Pb2FeI6 (Fm-3m)

Pb2FeI6 was derived from Sr2FeI6 (Fm-3m; itself made from Mg2FeH6 by substitution) by replacing Sr by Pb.

Method
LDA: plane-wave DFT (GPAW), gave the structure
SevenNet-l3i5: machine-learned potential, relaxed for itself
r2SCAN: meta-GGA DFT (VASP), relaxed for itself

Computing times, on virtual CPUs of a shared server
Method | k-points | One run
LDA (GPAW) | 5×5×5 | 2.6 min on 2 CPUs
r2SCAN (VASP) | 5×5×5 | not given
HSE03 (VASP) | 3×3×3 | not given
SevenNet-l3i5 | n/a | under 1 s on 1 CPU
One run is the wall time to compute the 9-atom cell from scratch, at fixed geometry with those k-points, plus any analysis of its bands, orbitals and charges, which differs between methods.

A machine-learned potential finds that this structure, once disturbed, distorts and gains at least 177 meV per atom. The density of states is a broadened average over interpolated bands, and can be 20% or more from the value at the Fermi level itself. The orbitals' densities at the program's own Fermi level add up to more than the LDA density of states. Two such values in three are over 10% too low, and some by half. The properties listed below are for a state with no moment on Fe. Spin-orbit coupling is left out of the properties listed below, though the crystal holds I and Pb. The formation energy's elemental references include the I2 molecule.

Structure
The crystal is cubic (Fm-3m). Its primitive cell in POSCAR format:
Pb2FeI6
1.0
0 5.1531 5.1531
5.1531 0 5.1531
5.1531 5.1531 0
Fe Pb I
1 2 6
Direct
0 0 0
0.25 0.25 0.25
0.75 0.75 0.75
0.7566 0.2434 0.7566
0.2434 0.2434 0.7566
0.7566 0.7566 0.2434
0.2434 0.7566 0.2434
0.2434 0.7566 0.7566
0.7566 0.2434 0.2434

Properties
Property | Method and value
Band gap (eV) | LDA gives 0.00, r2SCAN gives 0.28
Formation energy (eV/atom) | LDA gives −0.545, SevenNet-l3i5 gives −0.282
Volume per atom (Å³) | LDA gives 30.41, SevenNet-l3i5 gives 32.94, r2SCAN gives 33.61
Density of states at E_F (states/eV per atom) | LDA gives 0.40

It has no band gap in LDA, and the states at the Fermi level are mainly Fe d.

Stability
At 0 K, SevenNet-l3i5 finds it unstable, with imaginary vibration at the zone centre (down to 72i cm⁻¹).